Relaxed structures: CeLaO2

In CeLaO2, one La atom in 7 was replaced by Sr, Y or Lu. All runs used one cell of 28 atoms, in which the atoms and the lattice relaxed.

CeLaO2 (R-3m), relaxed in r2SCAN (VASP):
{"group": "R-3m", "cell": {"a": 3.574, "c": 17.51}, "sites": [["Ce", "3b", 0, 0, 0.5], ["La", "3a", 0, 0, 0], ["O", "6c", 0, 0, 0.2448]]}

CeLaO2 (R-3m), relaxed in PBEsol (VASP):
{"group": "R-3m", "cell": {"a": 3.537, "c": 17.325}, "sites": [["Ce", "3b", 0, 0, 0.5], ["La", "3a", 0, 0, 0], ["O", "6c", 0, 0, 0.2452]]}

Sr substituting for La in CeLaO2 (R-3m), 1 in 7, relaxed in r2SCAN (VASP):
{"group": "R-3", "cell": {"a": 9.45, "c": 17.531}, "sites": [["Ce", "3b", 0, 0, 0.5], ["Ce", "18f", 0.0478, 0.8084, 0.1676], ["La", "18f", 0.0464, 0.8099, 0.6667], ["O", "6c", 0, 0, 0.244], ["O", "18f", 0.0459, 0.8078, 0.4216], ["O", "18f", 0.0466, 0.8127, 0.912], ["Sr", "3a", 0, 0, 0]]}

Sr substituting for La in CeLaO2 (R-3m), 1 in 7, relaxed in PBEsol (VASP):
{"group": "R-3", "cell": {"a": 9.354, "c": 17.348}, "sites": [["Ce", "3b", 0, 0, 0.5], ["Ce", "18f", 0.0479, 0.2389, 0.1672], ["La", "18f", 0.047, 0.2374, 0.6667], ["O", "6c", 0, 0, 0.2448], ["O", "18f", 0.0466, 0.238, 0.4212], ["O", "18f", 0.0471, 0.2357, 0.9119], ["Sr", "3a", 0, 0, 0]]}

Y substituting for La in CeLaO2 (R-3m), 1 in 7, relaxed in r2SCAN (VASP):
{"group": "R-3", "cell": {"a": 9.414, "c": 17.413}, "sites": [["Ce", "3b", 0, 0, 0.5], ["Ce", "18f", 0.0445, 0.8054, 0.1679], ["La", "18f", 0.0473, 0.8097, 0.6675], ["O", "6c", 0, 0, 0.2446], ["O", "18f", 0.0406, 0.8222, 0.9174], ["O", "18f", 0.047, 0.8104, 0.4211], ["Y", "3a", 0, 0, 0]]}

Y substituting for La in CeLaO2 (R-3m), 1 in 7, relaxed in PBEsol (VASP):
{"group": "R-3", "cell": {"a": 9.319, "c": 17.226}, "sites": [["Ce", "3b", 0, 0, 0.5], ["Ce", "18f", 0.0449, 0.8062, 0.1675], ["La", "18f", 0.0485, 0.8097, 0.6671], ["O", "6c", 0, 0, 0.2452], ["O", "18f", 0.0419, 0.82, 0.9162], ["O", "18f", 0.0482, 0.8104, 0.421], ["Y", "3a", 0, 0, 0]]}

Lu substituting for La in CeLaO2 (R-3m), 1 in 7, relaxed in r2SCAN (VASP):
{"group": "R-3", "cell": {"a": 9.402, "c": 17.388}, "sites": [["Ce", "3b", 0, 0, 0.5], ["Ce", "18f", 0.0441, 0.239, 0.1679], ["La", "18f", 0.0471, 0.2375, 0.6678], ["Lu", "3a", 0, 0, 0], ["O", "6c", 0, 0, 0.2448], ["O", "18f", 0.0389, 0.2126, 0.9197], ["O", "18f", 0.0468, 0.2362, 0.4208]]}

Lu substituting for La in CeLaO2 (R-3m), 1 in 7, relaxed in PBEsol (VASP):
{"group": "R-3", "cell": {"a": 9.309, "c": 17.191}, "sites": [["Ce", "3b", 0, 0, 0.5], ["Ce", "18f", 0.0443, 0.8055, 0.1676], ["La", "18f", 0.0486, 0.8098, 0.6673], ["Lu", "3a", 0, 0, 0], ["O", "6c", 0, 0, 0.2453], ["O", "18f", 0.0401, 0.824, 0.918], ["O", "18f", 0.0483, 0.8107, 0.4208]]}
